Nb4CuGaC2 (P-6m2)

This crystal was built from Ti4CuGaC2 (P-6m2) by replacing Ti by Nb.

Method
The geometry is from r2SCAN (our DFT code, 500 eV cutoff) under symmetry constraints. Values from PBEsol (our DFT code) follow a separate relaxation.

Computing times, on virtual CPUs of a shared AMD EPYC server
Method | k-points | One run
r2SCAN (our DFT code) | 15×15×3 | 69 s on 1 CPU
r2SCAN (GPAW) | 15×15×3 | not given
PBEsol (our DFT code) | 15×15×3 | 41 s on 1 CPU
rMS-RPBEl (VASP) | 15×15×3 | not given
HSE06 (our DFT code) | 12×12×3 | 77 s on 6 CPUs
HSE12 (our DFT code) | 12×12×3 | 60 s on 6 CPUs
One run is the wall time to compute the 8-atom cell from scratch, at fixed geometry with those k-points, plus any analysis of its bands, orbitals and charges, which differs between methods.

The formation energy's elemental references include diamond-cubic C. The resistivity is only the part that phonons cause in a perfect, ordered crystal, by the Boltzmann equation with harmonic phonons and no thermal expansion. In tests, half of 74 compounds measured 1.1 to 2 times r2SCAN's value, or 1.2 to 2.1 times PBEsol's, in part from their defects. A quarter measured more, carbides often several times as much, and a few about a third less than was computed. The mean over directions is the inverse of the mean conductivity, and is near a polycrystal's value.

Structure
data_Nb4CuGaC2
_symmetry_space_group_name_H-M 'P-6m2'
_symmetry_Int_Tables_number 187
_cell_length_a 3.145
_cell_length_b 3.145
_cell_length_c 13.255
_cell_angle_alpha 90
_cell_angle_beta 90
_cell_angle_gamma 120
loop_
_atom_site_label
_atom_site_fract_x
_atom_site_fract_y
_atom_site_fract_z
C1 0.3333 0.6667 0.2431
Nb1 0.6667 0.3333 0.3362
Nb2 0 0 0.1534
Cu1 0.6667 0.3333 0
Ga1 0 0 0.5

Stability
At 0 K, PBEsol finds no imaginary vibration in a supercell of 400 atoms.

Properties
Property | Method and value
Formation energy (eV/atom) | r2SCAN gives −0.467, PBEsol gives −0.445
Volume per atom (Å³) | r2SCAN gives 14.19, PBEsol gives 13.92
Resistivity from phonons at 300 K (mean over directions), in μΩ cm | PBEsol gives 68.8
Bulk modulus (GPa) | PBEsol gives 195

It has no band gap in r2SCAN, and the states at the Fermi level are mainly Nb d. It has none in HSE06 or HSE12 either.